Relaxed structures: Ba3Ti2SnO9

Biaxial strain was applied to Ba3Ti2SnO9 in the (010) plane. Positive strain is tensile. Indices refer to the conventional cell of the ordered crystal (Cmmm). On the cubic axes of the simpler crystal in which Ti and Sn aren't told apart, (010) is of the type {110}. The atoms and the rest of the lattice relaxed, so that the only stress is the imposed one.

Ba3Ti2SnO9 (Cmmm), unstable to distortion according to a learned potential, relaxed in PBEsol (GPAW):
{"group": "Cmmm", "cell": {"a": 5.692, "b": 17.078, "c": 4.038}, "sites": [["Ba", "2c", 0, 0.5, 0.5], ["Ba", "4j", 0, 0.1694, 0.5], ["O", "2d", 0, 0, 0.5], ["O", "4e", 0.25, 0.25, 0], ["O", "4j", 0, 0.3312, 0.5], ["O", "8p", 0.2427, 0.4139, 0], ["Sn", "2a", 0, 0, 0], ["Ti", "4i", 0, 0.3323, 0]]}

Ba3Ti2SnO9 (Cmmm), -0.75% biaxial strain in the (010) plane, relaxed in PBEsol (GPAW):
{"group": "Cmmm", "cell": {"a": 5.65, "b": 17.156, "c": 4.008}, "sites": [["Ba", "2c", 0, 0.5, 0.5], ["Ba", "4j", 0, 0.1694, 0.5], ["O", "2d", 0, 0, 0.5], ["O", "4e", 0.25, 0.25, 0], ["O", "4j", 0, 0.3311, 0.5], ["O", "8p", 0.243, 0.4138, 0], ["Sn", "2a", 0, 0, 0], ["Ti", "4i", 0, 0.3323, 0]]}

Ba3Ti2SnO9 (Cmmm), +0.75% biaxial strain in the (010) plane, relaxed in PBEsol (GPAW):
{"group": "Cmmm", "cell": {"a": 5.735, "b": 17.003, "c": 4.068}, "sites": [["Ba", "2c", 0, 0.5, 0.5], ["Ba", "4j", 0, 0.1694, 0.5], ["O", "2d", 0, 0, 0.5], ["O", "4e", 0.25, 0.25, 0], ["O", "4j", 0, 0.3313, 0.5], ["O", "8p", 0.2425, 0.414, 0], ["Sn", "2a", 0, 0, 0], ["Ti", "4i", 0, 0.3323, 0]]}

Ba3Ti2SnO9 (Cmmm), +1.5% biaxial strain in the (010) plane, relaxed in PBEsol (GPAW):
{"group": "Cmmm", "cell": {"a": 5.778, "b": 16.93, "c": 4.098}, "sites": [["Ba", "2c", 0, 0.5, 0.5], ["Ba", "4j", 0, 0.1694, 0.5], ["O", "2d", 0, 0, 0.5], ["O", "4e", 0.25, 0.25, 0], ["O", "4j", 0, 0.3313, 0.5], ["O", "8p", 0.2422, 0.414, 0], ["Sn", "2a", 0, 0, 0], ["Ti", "4i", 0, 0.3324, 0]]}

Ba3Ti2SnO9 (Cmmm), +1.5% biaxial strain in the (010) plane, other dimensions held, relaxed in PBEsol (GPAW):
{"group": "Cmmm", "cell": {"a": 5.778, "b": 17.078, "c": 4.098}, "sites": [["Ba", "2c", 0, 0.5, 0.5], ["Ba", "4j", 0, 0.1695, 0.5], ["O", "2d", 0, 0, 0.5], ["O", "4e", 0.25, 0.25, 0], ["O", "4j", 0, 0.3312, 0.5], ["O", "8p", 0.2423, 0.414, 0], ["Sn", "2a", 0, 0, 0], ["Ti", "4i", 0, 0.3324, 0]]}
